Computed properties of TaWTi2Si4 (Pmm2)

The starting structure is that of TiSi (Pmm2), with 1/4 of the Ti replaced by W and 1/4 of the Ti replaced by Ta in one ordered arrangement.

We optimised the atoms and lattice with plane-wave PBEsol in VASP, keeping the symmetry. We then ran LAK (VASP) on the result. For comparison we relaxed it with the machine-learned potential PET-OMat-S.

Computing times, on virtual CPUs of a shared server
Method | k-points | One run
PBEsol (VASP) | 12×5×7 | 3.5 min on 2 CPUs
LAK (VASP) | 12×5×7 | 3.8 min on 4 CPUs
PET-OMat-S | n/a | under 1 s on 1 CPU
One run is the wall time to compute the 8-atom cell from scratch, at fixed geometry with those k-points, plus any analysis of its bands, orbitals and charges, which differs between methods.

The density of states is a broadened average over interpolated bands, and can be 20% or more from the value at the Fermi level itself.

data_TaWTi2Si4
_symmetry_space_group_name_H-M 'Pmm2'
_symmetry_Int_Tables_number 25
_cell_length_a 3.005
_cell_length_b 8.06
_cell_length_c 4.9
_cell_angle_alpha 90
_cell_angle_beta 90
_cell_angle_gamma 90
loop_
_atom_site_label
_atom_site_fract_x
_atom_site_fract_y
_atom_site_fract_z
Si1 0 0.2471 0.6345
Si2 0.5 0.2521 0.1222
Ti1 0.5 0 0.4716
Ti2 0 0 0.9761
Ta1 0.5 0.5 0.472
W1 0 0.5 0.973

Formation energy (eV/atom): PBEsol gives −0.400, PET-OMat-S gives −0.320
Volume per atom (Å³): PBEsol gives 14.83, PET-OMat-S gives 15.26
Bulk modulus (GPa): PET-OMat-S gives 159
Density of states at E_F (states/eV per atom): PBEsol gives 0.45, LAK gives 0.38

It has no band gap in PBEsol.

At 0 K, PET-OMat-S finds no imaginary vibration in a supercell of 64 atoms.